Relaxed structures: GeSc2Te4

In GeSc2Te4, every Te atom was replaced by S or Se. Each began in the structure of GeSc2Te4, and the atoms and the lattice relaxed within its symmetry.

GeSc2S4 (I-4m2), relaxed in PBE (VASP):
{"group": "I-4m2", "cell": {"a": 5.263, "c": 10.516}, "sites": [["Ge", "2a", 0, 0, 0], ["S", "4e", 0, 0, 0.2586], ["S", "4f", 0, 0.5, 0.5067], ["Sc", "2b", 0, 0, 0.5], ["Sc", "2d", 0, 0.5, 0.75]]}

GeSc2Se4 (I-4m2), relaxed in PBE (VASP):
{"group": "I-4m2", "cell": {"a": 5.512, "c": 10.972}, "sites": [["Ge", "2a", 0, 0, 0], ["Sc", "2b", 0, 0, 0.5], ["Sc", "2d", 0, 0.5, 0.75], ["Se", "4e", 0, 0, 0.2572], ["Se", "4f", 0, 0.5, 0.5039]]}
